Relaxed structures: EuF3

Films of EuF3 were cut with (010) or (100) faces. Each has the bulk's composition, and bare surfaces. The in-plane lattice was held at the bulk's, and all atoms relaxed.

EuF3 (Pnma), spin-polarized, relaxed in PBEsol:
{"group": "Pnma", "cell": {"a": 6.591, "b": 6.993, "c": 4.356}, "sites": [["Eu", "4c", 0.1336, 0.25, 0.0616], ["F", "4c", 0.0178, 0.75, 0.4253], ["F", "8d", 0.1648, 0.5656, 0.8942]]}

EuF3 (Pnma), spin-polarized, relaxed in r2SCAN:
{"group": "Pnma", "cell": {"a": 6.594, "b": 7.032, "c": 4.402}, "sites": [["Eu", "4c", 0.1359, 0.25, 0.0644], ["F", "4c", 0.0171, 0.75, 0.4254], ["F", "8d", 0.1646, 0.5643, 0.8886]]}

The (010) surface of EuF3 (Pnma), 10.5 Å film, spin-polarized, relaxed in PBEsol:
24
Lattice="4.3569 0 0 0 6.5904 0 0 0 22.5723" pbc="T T F"
F 1.593 2.263 6.51
F 0.586 5.558 6.51
F 3.941 3.189 7.747
F 2.594 6.484 7.747
Eu 0.366 0.833 7.782
Eu 1.813 4.128 7.782
F 1.671 2.205 9.112
F 0.508 5.5 9.112
F 3.883 1.069 9.975
F 2.652 4.365 9.975
F 1.845 0.117 11.286
Eu 2.475 2.422 11.286
F 0.333 3.412 11.286
Eu 4.06 5.717 11.286
F 3.883 1.069 12.597
F 2.652 4.365 12.597
F 1.671 2.205 13.46
F 0.508 5.5 13.46
Eu 0.366 0.833 14.79
F 3.941 3.189 14.825
Eu 1.813 4.128 14.79
F 2.594 6.484 14.825
F 1.593 2.263 16.063
F 0.586 5.558 16.063

The (010) surface of EuF3 (Pnma), 10.5 Å film, spin-polarized, relaxed in r2SCAN:
24
Lattice="4.4007 0 0 0 6.5937 0 0 0 22.5723" pbc="T T F"
F 1.597 2.255 6.483
F 0.603 5.552 6.483
Eu 0.382 0.829 7.773
F 3.978 3.185 7.756
Eu 1.819 4.126 7.773
F 2.623 6.481 7.756
F 1.682 2.211 9.102
F 0.519 5.508 9.102
F 3.921 1.086 9.967
F 2.68 4.383 9.967
F 1.871 0.124 11.286
Eu 2.51 2.41 11.286
F 0.329 3.421 11.286
Eu 4.091 5.707 11.286
F 3.921 1.086 12.605
F 2.68 4.383 12.605
F 1.682 2.211 13.47
F 0.519 5.508 13.47
Eu 0.382 0.829 14.799
F 3.978 3.185 14.816
Eu 1.819 4.126 14.799
F 2.623 6.481 14.816
F 1.597 2.255 16.089
F 0.603 5.552 16.089

The (100) surface of EuF3 (Pnma), 9.9 Å film, spin-polarized, relaxed in PBEsol:
24
Lattice="6.9925 0 0 0 4.3569 0 0 0 21.7606" pbc="T T F"
F 3.78 4.057 6.345
F 6.709 4.057 6.345
Eu 1.748 0.283 6.903
F 1.748 2.464 7.43
F 5.244 1.844 7.631
Eu 5.244 4.007 8.181
F 0.473 0.472 8.721
F 3.023 0.472 8.721
F 3.879 2.696 9.753
F 6.609 2.696 9.753
Eu 1.748 1.829 10.194
F 5.244 0.359 10.635
F 1.748 3.998 11.126
Eu 5.244 2.528 11.567
F 0.383 1.661 12.007
F 3.113 1.661 12.007
F 3.969 3.885 13.04
F 6.52 3.885 13.04
Eu 1.748 0.35 13.579
F 1.748 2.513 14.129
F 5.244 1.893 14.331
Eu 5.244 4.074 14.858
F 0.284 0.3 15.416
F 3.212 0.3 15.416

The (100) surface of EuF3 (Pnma), 9.9 Å film, spin-polarized, relaxed in r2SCAN:
24
Lattice="7.0315 0 0 0 4.4007 0 0 0 21.7606" pbc="T T F"
F 3.744 4.04 6.338
F 6.803 4.04 6.338
Eu 1.758 0.294 6.968
F 5.274 1.842 7.59
F 1.758 2.498 7.608
Eu 5.274 4.042 8.168
F 0.447 0.468 8.747
F 3.069 0.468 8.747
F 3.907 2.709 9.749
F 6.641 2.709 9.749
Eu 1.758 1.891 10.207
F 5.274 0.345 10.627
F 1.758 4.055 11.133
Eu 5.274 2.51 11.554
F 0.391 1.691 12.012
F 3.125 1.691 12.012
F 3.963 3.933 13.013
F 6.584 3.933 13.013
Eu 1.758 0.359 13.593
F 5.274 1.903 14.152
F 1.758 2.559 14.17
Eu 5.274 4.106 14.793
F 0.228 0.36 15.423
F 3.288 0.36 15.423
